Relaxed structures: InCu7O4

A uniaxial stress strained InCu7O4 along [001]. Positive strain is tensile. Indices refer to the conventional cell of the ordered crystal (P2/m). The atoms and the rest of the lattice relaxed, so that the only stress is the imposed one.

InCu7O4 (P2/m), -3% uniaxial strain along [001], relaxed in PBE (VASP):
{"group": "P2/m", "cell": {"a": 4.503, "b": 6.0, "c": 6.629, "beta": 99.21}, "sites": [["Cu", "1d", 0.5, 0, 0], ["Cu", "1e", 0.5, 0.5, 0], ["Cu", "1g", 0.5, 0, 0.5], ["Cu", "4o", 0.0475, 0.2511, 0.2108], ["In", "1h", 0.5, 0.5, 0.5], ["O", "2m", 0.3002, 0, 0.2286], ["O", "2n", 0.1934, 0.5, 0.776]]}

InCu7O4 (P2/m), -1.5% uniaxial strain along [001], relaxed in PBE (VASP):
{"group": "P2/m", "cell": {"a": 4.462, "b": 5.969, "c": 6.731, "beta": 99.45}, "sites": [["Cu", "1d", 0.5, 0, 0], ["Cu", "1e", 0.5, 0.5, 0], ["Cu", "1g", 0.5, 0, 0.5], ["Cu", "4o", 0.0487, 0.2507, 0.2097], ["In", "1h", 0.5, 0.5, 0.5], ["O", "2m", 0.3071, 0, 0.2292], ["O", "2n", 0.1956, 0.5, 0.7756]]}

InCu7O4 (P2/m), +1.5% uniaxial strain along [001], relaxed in PBE (VASP):
{"group": "P2/m", "cell": {"a": 4.38, "b": 5.909, "c": 6.936, "beta": 99.98}, "sites": [["Cu", "1d", 0.5, 0, 0], ["Cu", "1e", 0.5, 0.5, 0], ["Cu", "1g", 0.5, 0, 0.5], ["Cu", "4o", 0.0514, 0.2497, 0.2077], ["In", "1h", 0.5, 0.5, 0.5], ["O", "2m", 0.3217, 0, 0.2305], ["O", "2n", 0.1995, 0.5, 0.7752]]}

InCu7O4 (P2/m), +3% uniaxial strain along [001], relaxed in PBE (VASP):
{"group": "P2/m", "cell": {"a": 4.339, "b": 5.88, "c": 7.039, "beta": 100.28}, "sites": [["Cu", "1d", 0.5, 0, 0], ["Cu", "1e", 0.5, 0.5, 0], ["Cu", "1g", 0.5, 0, 0.5], ["Cu", "4o", 0.0529, 0.2492, 0.207], ["In", "1h", 0.5, 0.5, 0.5], ["O", "2m", 0.3293, 0, 0.2312], ["O", "2n", 0.2014, 0.5, 0.7751]]}

InCu7O4 (P2/m), +3% uniaxial strain along [001], other dimensions held, relaxed in PBE (VASP):
{"group": "P2/m", "cell": {"a": 4.425, "b": 5.939, "c": 7.039, "beta": 99.99}, "sites": [["Cu", "1d", 0.5, 0, 0], ["Cu", "1e", 0.5, 0.5, 0], ["Cu", "1g", 0.5, 0, 0.5], ["Cu", "4o", 0.0556, 0.25, 0.2066], ["In", "1h", 0.5, 0.5, 0.5], ["O", "2m", 0.3244, 0, 0.2312], ["O", "2n", 0.1953, 0.5, 0.7801]]}
